Relaxed structures: BaInP

In BaInP, one P atom in 8 was replaced by Se or Sb. All runs used one cell of 24 atoms, in which the atoms and the lattice relaxed.

Se substituting for P in BaInP (Pnma), 1 in 8, relaxed in r2SCAN:
24
Lattice="-7.8255 4.9952 -0.1189 7.8255 4.9952 0.1189 -0.1459 -4.9952 -9.4858" pbc="T T T"
In -4.317 1.249 -8.906
In 3.714 1.249 -8.657
Ba -1.147 -1.252 -7.991
Ba -1.147 3.749 -7.991
P -6.79 1.249 -7.92
P 1.129 1.249 -7.703
Se -2.779 1.249 -6.583
P 5.038 1.249 -6.376
Ba 2.752 -1.245 -6.227
Ba 2.752 3.742 -6.227
In -0.207 6.244 -5.519
In 0.048 1.249 -5.352
In 0.041 -1.289 -3.955
In 0.041 3.787 -3.955
Ba -2.874 1.249 -3.257
Ba -2.942 6.244 -3.274
P -5.187 3.709 -3.105
P 2.638 3.784 -2.986
P -1.265 3.759 -1.705
Ba 1.014 1.249 -1.565
P 6.561 3.734 -1.586
Ba 1.037 6.244 -1.459
In -3.843 3.727 -0.825
In 3.983 3.766 -0.706

Se substituting for P in BaInP (Pnma), 1 in 8, relaxed in PBEsol:
24
Lattice="-7.6651 4.9295 -0.1011 7.6651 4.9295 0.1011 -0.1229 -4.9295 -9.3806" pbc="T T T"
In -4.181 1.232 -8.789
In 3.664 1.232 -8.572
Ba -1.117 -1.236 -7.9
Ba -1.117 3.701 -7.9
P -6.643 1.232 -7.836
P 1.111 1.232 -7.644
Se -2.668 1.232 -6.463
P 4.932 1.232 -6.294
Ba 2.7 -1.233 -6.172
Ba 2.7 3.698 -6.172
In -0.187 6.162 -5.46
In 0.079 1.232 -5.287
In 0.031 -1.279 -3.916
In 0.031 3.743 -3.916
Ba -2.799 1.232 -3.201
Ba -2.87 6.162 -3.227
P -5.074 3.659 -3.086
P 2.592 3.735 -2.985
P -1.229 3.708 -1.666
Ba 1.005 1.232 -1.554
P 6.436 3.686 -1.565
Ba 1.024 6.162 -1.449
In -3.78 3.679 -0.808
In 3.885 3.715 -0.707

Sb substituting for P in BaInP (Pnma), 1 in 8, relaxed in r2SCAN:
24
Lattice="-7.8092 5.0575 -0.0382 7.8092 5.0575 0.0382 -0.047 -5.0575 -9.4997" pbc="T T T"
In -4.124 1.264 -8.86
In 3.784 1.264 -8.72
Ba -1.023 -1.332 -8.044
Ba -1.023 3.861 -8.044
P -6.628 1.264 -7.846
P 1.218 1.264 -7.798
P 5.112 1.264 -6.454
Sb -2.702 1.264 -6.402
Ba 2.797 -1.207 -6.24
Ba 2.797 3.736 -6.24
In -0.115 6.322 -5.526
In 0.054 1.264 -5.449
In 0.071 -1.281 -3.977
In 0.071 3.809 -3.977
Ba -2.901 6.322 -3.26
Ba -2.889 1.264 -3.075
P -5.161 3.776 -3.046
P 2.648 3.81 -3.008
P -1.256 3.822 -1.728
P 6.553 3.764 -1.689
Ba 1.026 1.264 -1.576
Ba 1.013 6.322 -1.509
In -3.849 3.8 -0.784
In 3.96 3.787 -0.745

Sb substituting for P in BaInP (Pnma), 1 in 8, relaxed in PBEsol:
24
Lattice="-7.6666 4.9873 -0.0378 7.6666 4.9873 0.0378 -0.0462 -4.9873 -9.3855" pbc="T T T"
In -4.029 1.247 -8.757
In 3.723 1.247 -8.619
Ba -1.017 -1.312 -7.94
Ba -1.017 3.805 -7.94
P -6.515 1.247 -7.77
P 1.174 1.247 -7.723
P 5.006 1.247 -6.357
Sb -2.663 1.247 -6.299
Ba 2.731 -1.19 -6.177
Ba 2.731 3.683 -6.177
In -0.105 6.234 -5.459
In 0.073 1.247 -5.371
In 0.057 -1.266 -3.933
In 0.057 3.76 -3.933
Ba -2.841 6.234 -3.217
Ba -2.815 1.247 -3.027
P -5.055 3.721 -3.034
P 2.611 3.76 -2.997
P -1.222 3.773 -1.685
Ba 1.019 1.247 -1.561
P 6.445 3.708 -1.647
Ba 1.009 6.234 -1.496
In -3.788 3.744 -0.773
In 3.879 3.737 -0.735
